Relaxed structures: SrLa2HfO6

In SrLa2HfO6, every La atom was replaced by Sc or Lu. Each began in the structure of SrLa2HfO6, and the atoms and the lattice relaxed within its symmetry.

SrSc2HfO6 (R-3), relaxed in HSE06 (VASP):
{"group": "R-3", "cell": {"a": 5.674, "c": 15.056}, "sites": [["Hf", "3b", 0, 0, 0.5], ["O", "18f", 0.0358, 0.6292, 0.0772], ["Sc", "6c", 0, 0, 0.3022], ["Sr", "3a", 0, 0, 0]]}

SrSc2HfO6 (R-3), relaxed in PBEsol (VASP):
{"group": "R-3", "cell": {"a": 5.66, "c": 14.984}, "sites": [["Hf", "3b", 0, 0, 0.5], ["O", "18f", 0.0352, 0.6301, 0.0771], ["Sc", "6c", 0, 0, 0.3019], ["Sr", "3a", 0, 0, 0]]}

SrSc2HfO6 (R-3), relaxed in r2SCAN (VASP):
{"group": "R-3", "cell": {"a": 5.686, "c": 15.045}, "sites": [["Hf", "3b", 0, 0, 0.5], ["O", "18f", 0.0356, 0.4059, 0.0775], ["Sc", "6c", 0, 0, 0.3017], ["Sr", "3a", 0, 0, 0]]}

SrSc2HfO6 (R-3), relaxed in LAK (VASP):
{"group": "R-3", "cell": {"a": 5.725, "c": 15.159}, "sites": [["Hf", "3b", 0, 0, 0.5], ["O", "18f", 0.0362, 0.6297, 0.0774], ["Sc", "6c", 0, 0, 0.302], ["Sr", "3a", 0, 0, 0]]}

SrLu2HfO6 (R-3), relaxed in PBEsol (VASP):
{"group": "R-3", "cell": {"a": 5.837, "c": 14.964}, "sites": [["Hf", "3b", 0, 0, 0.5], ["Lu", "6c", 0, 0, 0.2964], ["O", "18f", 0.0174, 0.2841, 0.4111], ["Sr", "3a", 0, 0, 0]]}

SrLu2HfO6 (R-3), relaxed in r2SCAN (VASP):
{"group": "R-3", "cell": {"a": 5.866, "c": 15.019}, "sites": [["Hf", "3b", 0, 0, 0.5], ["Lu", "6c", 0, 0, 0.2963], ["O", "18f", 0.0178, 0.7342, 0.4114], ["Sr", "3a", 0, 0, 0]]}

SrLu2HfO6 (R-3), relaxed in LAK (VASP):
{"group": "R-3", "cell": {"a": 5.905, "c": 15.136}, "sites": [["Hf", "3b", 0, 0, 0.5], ["Lu", "6c", 0, 0, 0.2961], ["O", "18f", 0.0182, 0.2834, 0.4114], ["Sr", "3a", 0, 0, 0]]}

SrLu2HfO6 (R-3), held on the lattice of SrLa2HfO6, relaxed in HSE06 (VASP):
{"group": "R-3", "cell": {"a": 6.115, "c": 14.659}, "sites": [["Hf", "3b", 0, 0, 0.5], ["Lu", "6c", 0, 0, 0.2949], ["O", "18f", 0.0201, 0.7407, 0.4104], ["Sr", "3a", 0, 0, 0]]}

SrLu2HfO6 (R-3), held on the lattice of SrLa2HfO6, relaxed in PBEsol (VASP):
{"group": "R-3", "cell": {"a": 6.097, "c": 14.523}, "sites": [["Hf", "3b", 0, 0, 0.5], ["Lu", "6c", 0, 0, 0.2943], ["O", "18f", 0.0204, 0.7396, 0.41], ["Sr", "3a", 0, 0, 0]]}

SrLu2HfO6 (R-3), held on the lattice of SrLa2HfO6, relaxed in r2SCAN (VASP):
{"group": "R-3", "cell": {"a": 6.125, "c": 14.586}, "sites": [["Hf", "3b", 0, 0, 0.5], ["Lu", "6c", 0, 0, 0.2942], ["O", "18f", 0.0207, 0.7404, 0.4103], ["Sr", "3a", 0, 0, 0]]}

SrLu2HfO6 (R-3), held on the lattice of SrLa2HfO6, relaxed in LAK (VASP):
{"group": "R-3", "cell": {"a": 6.163, "c": 14.724}, "sites": [["Hf", "3b", 0, 0, 0.5], ["Lu", "6c", 0, 0, 0.2942], ["O", "18f", 0.0215, 0.7411, 0.4104], ["Sr", "3a", 0, 0, 0]]}
